Relaxed structures: Ti2RhC

In Ti2RhC, one C atom in 7 was replaced by B, N or S. All runs used one cell of 28 atoms, in which the atoms and the lattice relaxed.

Ti2RhC (R-3m), relaxed in HSE06:
{"group": "R-3m", "cell": {"a": 2.98, "c": 19.51}, "sites": [["C", "3b", 0, 0, 0.5], ["Rh", "3a", 0, 0, 0], ["Ti", "6c", 0, 0, 0.2285]]}

Ti2RhC (R-3m), relaxed in HSE12s:
{"group": "R-3m", "cell": {"a": 2.98, "c": 19.399}, "sites": [["C", "3b", 0, 0, 0.5], ["Rh", "3a", 0, 0, 0], ["Ti", "6c", 0, 0, 0.2288]]}

B substituting for C in Ti2RhC (R-3m), 1 in 7, relaxed in r2SCAN:
{"group": "R-3", "cell": {"a": 7.951, "c": 19.602}, "sites": [["B", "3a", 0, 0, 0], ["C", "18f", 0.0467, 0.8093, 0.6666], ["Rh", "3b", 0, 0, 0.5], ["Rh", "18f", 0.0504, 0.8116, 0.1669], ["Ti", "6c", 0, 0, 0.272], ["Ti", "18f", 0.0464, 0.8089, 0.3946], ["Ti", "18f", 0.0488, 0.8057, 0.937]]}

B substituting for C in Ti2RhC (R-3m), 1 in 7, relaxed in PBEsol:
{"group": "R-3", "cell": {"a": 7.861, "c": 19.621}, "sites": [["B", "3b", 0, 0, 0.5], ["C", "18f", 0.0468, 0.2376, 0.1667], ["Rh", "3a", 0, 0, 0], ["Rh", "18f", 0.0503, 0.2389, 0.6669], ["Ti", "6c", 0, 0, 0.2278], ["Ti", "18f", 0.0464, 0.2375, 0.8944], ["Ti", "18f", 0.0488, 0.2433, 0.4371]]}

B substituting for C in Ti2RhC (R-3m), 1 in 7, relaxed in HSE06:
{"group": "R-3", "cell": {"a": 7.932, "c": 19.446}, "sites": [["B", "3b", 0, 0, 0.5], ["C", "18f", 0.0467, 0.2374, 0.1667], ["Rh", "3a", 0, 0, 0], ["Rh", "18f", 0.0505, 0.2389, 0.667], ["Ti", "6c", 0, 0, 0.2282], ["Ti", "18f", 0.0463, 0.2373, 0.8948], ["Ti", "18f", 0.0488, 0.2431, 0.4368]]}

B substituting for C in Ti2RhC (R-3m), 1 in 7, relaxed in HSE12s:
{"group": "R-3", "cell": {"a": 7.933, "c": 19.335}, "sites": [["B", "3b", 0, 0, 0.5], ["C", "18f", 0.0466, 0.2373, 0.1666], ["Rh", "3a", 0, 0, 0], ["Rh", "18f", 0.0505, 0.2389, 0.6669], ["Ti", "6c", 0, 0, 0.2284], ["Ti", "18f", 0.0463, 0.2373, 0.8951], ["Ti", "18f", 0.0488, 0.2431, 0.4365]]}

N substituting for C in Ti2RhC (R-3m), 1 in 7, relaxed in r2SCAN:
{"group": "R-3", "cell": {"a": 7.891, "c": 19.641}, "sites": [["C", "18f", 0.0484, 0.239, 0.1666], ["N", "3b", 0, 0, 0.5], ["Rh", "3a", 0, 0, 0], ["Rh", "18f", 0.0455, 0.2371, 0.6667], ["Ti", "6c", 0, 0, 0.2284], ["Ti", "18f", 0.0474, 0.2372, 0.4386], ["Ti", "18f", 0.0483, 0.2386, 0.8954]]}

N substituting for C in Ti2RhC (R-3m), 1 in 7, relaxed in PBEsol:
{"group": "R-3", "cell": {"a": 7.808, "c": 19.636}, "sites": [["C", "18f", 0.0483, 0.8095, 0.6666], ["N", "3a", 0, 0, 0], ["Rh", "3b", 0, 0, 0.5], ["Rh", "18f", 0.0456, 0.8084, 0.1667], ["Ti", "6c", 0, 0, 0.2719], ["Ti", "18f", 0.0473, 0.8104, 0.939], ["Ti", "18f", 0.0483, 0.8098, 0.3951]]}

N substituting for C in Ti2RhC (R-3m), 1 in 7, relaxed in HSE06:
{"group": "R-3", "cell": {"a": 7.866, "c": 19.503}, "sites": [["C", "18f", 0.0485, 0.8094, 0.6666], ["N", "3a", 0, 0, 0], ["Rh", "3b", 0, 0, 0.5], ["Rh", "18f", 0.0456, 0.8085, 0.1667], ["Ti", "6c", 0, 0, 0.2714], ["Ti", "18f", 0.0474, 0.81, 0.9384], ["Ti", "18f", 0.0483, 0.8097, 0.3957]]}

N substituting for C in Ti2RhC (R-3m), 1 in 7, relaxed in HSE12s:
{"group": "R-3", "cell": {"a": 7.86, "c": 19.42}, "sites": [["C", "18f", 0.0485, 0.8094, 0.6666], ["N", "3a", 0, 0, 0], ["Rh", "3b", 0, 0, 0.5], ["Rh", "18f", 0.0457, 0.8085, "1/6"], ["Ti", "6c", 0, 0, 0.2712], ["Ti", "18f", 0.0474, 0.81, 0.9382], ["Ti", "18f", 0.0483, 0.8097, 0.3958]]}

S substituting for C in Ti2RhC (R-3m), 1 in 7, relaxed in r2SCAN:
{"group": "R-3", "cell": {"a": 8.021, "c": 19.66}, "sites": [["C", "18f", 0.0459, 0.2369, 0.1663], ["Rh", "3a", 0, 0, 0], ["Rh", "18f", 0.051, 0.2366, 0.6679], ["S", "3b", 0, 0, 0.5], ["Ti", "6c", 0, 0, 0.2268], ["Ti", "18f", 0.0462, 0.2373, 0.8953], ["Ti", "18f", 0.0527, 0.2593, 0.4342]]}

S substituting for C in Ti2RhC (R-3m), 1 in 7, relaxed in PBEsol:
{"group": "R-3", "cell": {"a": 7.934, "c": 19.647}, "sites": [["C", "18f", 0.0458, 0.8089, 0.6663], ["Rh", "3b", 0, 0, 0.5], ["Rh", "18f", 0.0508, 0.8142, 0.1678], ["S", "3a", 0, 0, 0], ["Ti", "6c", 0, 0, 0.2733], ["Ti", "18f", 0.0461, 0.809, 0.395], ["Ti", "18f", 0.0528, 0.7935, 0.9347]]}

S substituting for C in Ti2RhC (R-3m), 1 in 7, relaxed in HSE06:
{"group": "R-3", "cell": {"a": 7.993, "c": 19.528}, "sites": [["C", "18f", 0.046, 0.2369, 0.1662], ["Rh", "3a", 0, 0, 0], ["Rh", "18f", 0.0505, 0.2366, 0.6681], ["S", "3b", 0, 0, 0.5], ["Ti", "6c", 0, 0, 0.2271], ["Ti", "18f", 0.0462, 0.2374, 0.8957], ["Ti", "18f", 0.0525, 0.2587, 0.434]]}

S substituting for C in Ti2RhC (R-3m), 1 in 7, relaxed in HSE12s:
{"group": "R-3", "cell": {"a": 7.984, "c": 19.458}, "sites": [["C", "18f", 0.046, 0.8091, 0.6662], ["Rh", "3b", 0, 0, 0.5], ["Rh", "18f", 0.0505, 0.8138, 0.168], ["S", "3a", 0, 0, 0], ["Ti", "6c", 0, 0, 0.2726], ["Ti", "18f", 0.0461, 0.8087, 0.3958], ["Ti", "18f", 0.0523, 0.7939, 0.9338]]}
